Relaxed structures: InSb

The amount of Ir in InSb was varied, by putting it in place of one In atom in cells of 36, 16 and 8 atoms. In each cell the atoms and the lattice relaxed.

InSb (P63mc), relaxed in optB88-vdW (Quantum ESPRESSO):
{"group": "P6_3mc", "cell": {"a": 4.648, "c": 7.665}, "sites": [["In", "2b", "1/3", "2/3", 0.9999], ["Sb", "2b", "1/3", "2/3", 0.6264]]}

InSb (P63mc), relaxed in r2SCAN+rVV10 (our DFT code):
{"group": "P6_3mc", "cell": {"a": 4.598, "c": 7.571}, "sites": [["In", "2b", "1/3", "2/3", 0.0001], ["Sb", "2b", "1/3", "2/3", 0.6262]]}

Ir substituting for In in InSb (P63mc), 5.56% Ir, relaxed in r2SCAN (our DFT code):
{"group": "R3m", "cell": {"a": 13.805, "c": 22.708}, "sites": [["In", "3a", 0, 0, 0.2219], ["In", "3a", 0, 0, 0.8896], ["In", "9b", 0.2179, 0.109, 0.7197], ["In", "9b", 0.2199, 0.1099, 0.3919], ["In", "9b", 0.222, 0.444, 0.7222], ["In", "18c", 0.0006, 0.3314, 0.5555], ["Ir", "3a", 0, 0, 0.5532], ["Sb", "3a", 0, 0, 0.0139], ["Sb", "3a", 0, 0, 0.3468], ["Sb", "3a", 0, 0, 0.6661], ["Sb", "9b", 0.2025, 0.1013, 0.5184], ["Sb", "9b", 0.221, 0.1105, 0.8453], ["Sb", "9b", 0.2222, 0.4443, 0.8471], ["Sb", "18c", 0.0009, 0.3338, 0.0141]]}

Ir substituting for In in InSb (P63mc), 5.56% Ir, relaxed in PBEsol (our DFT code):
{"group": "R3m", "cell": {"a": 13.746, "c": 22.569}, "sites": [["In", "3a", 0, 0, 0.2225], ["In", "3a", 0, 0, 0.8896], ["In", "9b", 0.2178, 0.1089, 0.7189], ["In", "9b", 0.2199, 0.11, 0.3924], ["In", "9b", 0.2221, 0.4441, 0.7223], ["In", "18c", 0.0009, 0.3353, 0.2221], ["Ir", "3a", 0, 0, 0.5518], ["Sb", "3a", 0, 0, 0.0139], ["Sb", "3a", 0, 0, 0.3475], ["Sb", "3a", 0, 0, 0.6645], ["Sb", "9b", 0.2036, 0.1018, 0.5192], ["Sb", "9b", 0.2208, 0.1104, 0.8448], ["Sb", "9b", 0.2219, 0.111, 0.1806], ["Sb", "18c", 0.0011, 0.3336, 0.0142]]}

Ir substituting for In in InSb (P63mc), 5.56% Ir, relaxed in r2SCAN+rVV10 (our DFT code):
{"group": "R3m", "cell": {"a": 13.721, "c": 22.593}, "sites": [["In", "3a", 0, 0, 0.222], ["In", "3a", 0, 0, 0.8897], ["In", "9b", 0.2175, 0.1087, 0.7201], ["In", "9b", 0.2202, 0.1101, 0.3919], ["In", "9b", 0.2219, 0.4437, 0.7221], ["In", "18c", 0.0001, 0.3309, 0.5554], ["Ir", "3a", 0, 0, 0.5536], ["Sb", "3a", 0, 0, 0.0139], ["Sb", "3a", 0, 0, 0.3468], ["Sb", "3a", 0, 0, 0.6667], ["Sb", "9b", 0.2026, 0.1013, 0.5181], ["Sb", "9b", 0.2213, 0.1107, 0.8455], ["Sb", "9b", 0.2221, 0.4443, 0.8469], ["Sb", "18c", 0.0009, 0.3341, 0.0139]]}

Ir substituting for In in InSb (P63mc), 12.5% Ir, relaxed in r2SCAN (our DFT code):
16
Lattice="-4.586 -0.0087 7.5142 4.586 -0.0087 7.5142 4.586 7.9113 -0.0092" pbc="T T T"
Sb 2.293 6.597 2.511
Sb 0.037 2.651 2.841
In 2.293 1.276 3.841
In 4.563 5.328 3.762
Sb -2.293 1.297 6.513
Sb -0.175 5.38 6.642
Sb 4.761 5.38 6.642
Sb 2.293 1.05 6.709
In -0.008 2.622 7.513
In 4.594 2.622 7.513
Ir 6.879 6.536 7.468
In 2.293 6.578 7.484
Sb 2.293 6.579 10.296
Sb -0.037 2.642 10.355
In 2.293 1.302 11.193
In 4.609 5.319 11.276

Ir substituting for In in InSb (P63mc), 12.5% Ir, relaxed in PBEsol (our DFT code):
16
Lattice="-4.5596 -0.0092 7.4684 4.5596 -0.0092 7.4684 4.5596 7.8691 -0.0097" pbc="T T T"
Sb 2.28 6.566 2.493
Sb 0.039 2.641 2.821
In 4.533 5.304 3.744
In 2.28 1.271 3.82
Sb -2.28 1.286 6.471
Sb -0.176 5.347 6.604
Sb 4.736 5.347 6.604
Sb 2.28 1.039 6.671
In 2.28 6.536 7.436
Ir 6.839 6.496 7.422
In -0.005 2.605 7.462
In 4.564 2.605 7.462
Sb 2.28 6.544 10.235
Sb -0.039 2.632 10.29
In 2.28 1.298 11.122
In 4.587 5.295 11.212

Ir substituting for In in InSb (P63mc), 12.5% Ir, relaxed in r2SCAN+rVV10 (our DFT code):
16
Lattice="-4.56 -0.0098 7.4792 4.56 -0.0098 7.4792 4.56 7.8663 -0.0103" pbc="T T T"
Sb 2.28 6.561 2.5
Sb 0.037 2.638 2.825
In 4.532 5.3 3.748
In 2.28 1.27 3.826
Sb -2.28 1.287 6.481
Sb -0.168 5.344 6.608
Sb 4.728 5.344 6.608
Sb 2.28 1.046 6.676
Ir 6.84 6.494 7.431
In -0.005 2.605 7.476
In 4.565 2.605 7.476
In 2.28 6.536 7.452
Sb 2.28 6.539 10.25
Sb -0.037 2.628 10.304
In 2.28 1.294 11.141
In 4.588 5.29 11.227

Ir substituting for In in InSb (P63mc), 25% Ir, relaxed in r2SCAN (our DFT code):
8
Lattice="2.259 3.9127 0 2.259 -3.9127 0 0 0 -14.6068" pbc="T T T"
In 2.259 -1.304 -14.584
Sb 2.259 -1.304 -11.753
In 2.259 1.304 -10.706
Sb 2.259 1.304 -7.831
Ir 2.259 -1.304 -7.449
Sb 2.259 -1.304 -4.933
In 2.259 1.304 -3.845
Sb 2.259 1.304 -1.016

Ir substituting for In in InSb (P63mc), 25% Ir, relaxed in PBEsol (our DFT code):
8
Lattice="2.245 3.8884 0 2.245 -3.8884 0 0 0 -14.5085" pbc="T T T"
In 2.245 -1.296 -14.475
Sb 2.245 -1.296 -11.661
In 2.245 1.296 -10.614
Sb 2.245 1.296 -7.758
Ir 2.245 -1.296 -7.431
Sb 2.245 -1.296 -4.925
In 2.245 1.296 -3.822
Sb 2.245 1.296 -1.013

Ir substituting for In in InSb (P63mc), 25% Ir, relaxed in optB88-vdW (Quantum ESPRESSO):
8
Lattice="2.2714 3.9341 0 2.2714 -3.9341 0 0 0 -14.7109" pbc="T T T"
In 2.271 -1.311 -14.682
Sb 2.271 -1.311 -11.833
In 2.271 1.311 -10.778
Sb 2.271 1.311 -7.888
Ir 2.271 -1.311 -7.506
Sb 2.271 -1.311 -4.974
In 2.271 1.311 -3.874
Sb 2.271 1.311 -1.025

Ir substituting for In in InSb (P63mc), 25% Ir, relaxed in r2SCAN+rVV10 (our DFT code):
8
Lattice="2.2477 3.8932 0 2.2477 -3.8932 0 0 0 -14.5111" pbc="T T T"
In 2.248 -1.298 -14.487
Sb 2.248 -1.298 -11.673
In 2.248 1.298 -10.627
Sb 2.248 1.298 -7.773
Ir 2.248 -1.298 -7.414
Sb 2.248 -1.298 -4.903
In 2.248 1.298 -3.822
Sb 2.248 1.298 -1.011
